Relaxed structures: GeSi9

One point defect at a time was put into GeSi9: Si vacancy (site 6 of 9); Si-on-Ge antisite. The perfect cell has 40 atoms. Its lattice was held, and the atoms relaxed.

A neutral Si vacancy (site 6 of 9) in GeSi9 (R3m), 40-atom cell, relaxed in PBEsol (GPAW):
{"group": "R3m", "cell": {"a": 7.729, "c": 47.28}, "sites": [["Ge", "3a", 0, 0, 0.9531], ["Ge", "9b", 0.1683, 0.3366, 0.2835], ["Si", "3a", 0, 0, 0.0055], ["Si", "3a", 0, 0, 0.1498], ["Si", "3a", 0, 0, 0.1999], ["Si", "3a", 0, 0, 0.3509], ["Si", "3a", 0, 0, 0.4011], ["Si", "3a", 0, 0, 0.5455], ["Si", "3a", 0, 0, 0.5967], ["Si", "3a", 0, 0, 0.7844], ["Si", "9b", 0.0014, 0.5007, 0.7508], ["Si", "9b", 0.0026, 0.5013, 0.5494], ["Si", "9b", 0.0037, 0.5018, 0.5996], ["Si", "9b", 0.0082, 0.5041, 0.3541], ["Si", "9b", 0.0213, 0.5106, 0.405], ["Si", "9b", 0.1677, 0.3355, 0.1336], ["Si", "9b", 0.1681, 0.3361, 0.335], ["Si", "9b", 0.1709, 0.3417, 0.5304], ["Si", "9b", 0.1755, 0.351, 0.4795]]}

A neutral Si-on-Ge antisite in GeSi9 (R3m), 40-atom cell, relaxed in PBEsol (GPAW):
{"group": "R3m", "cell": {"a": 7.729, "c": 47.28}, "sites": [["Ge", "9b", 0.1667, 0.3333, 0.7833], ["Si", "3a", 0, 0, 0.0494], ["Si", "3a", 0, 0, 0.0991], ["Si", "3a", 0, 0, 0.2499], ["Si", "3a", 0, 0, 0.2998], ["Si", "3a", 0, 0, 0.4499], ["Si", "3a", 0, 0, 0.5], ["Si", "3a", 0, 0, 0.6501], ["Si", "3a", 0, 0, 0.7001], ["Si", "3a", 0, 0, 0.8506], ["Si", "3a", 0, 0, 0.9005], ["Si", "9b", 0.0002, 0.5001, 0.2502], ["Si", "9b", 0.0003, 0.5002, 0.3001], ["Si", "9b", 0.0008, 0.5004, 0.0496], ["Si", "9b", 0.0043, 0.5021, 0.0994], ["Si", "9b", 0.1667, 0.3334, 0.8342], ["Si", "9b", 0.1668, 0.3335, 0.033], ["Si", "9b", 0.1668, 0.3336, 0.9831], ["Si", "9b", 0.167, 0.334, 0.2336], ["Si", "9b", 0.1671, 0.3343, 0.1837]]}
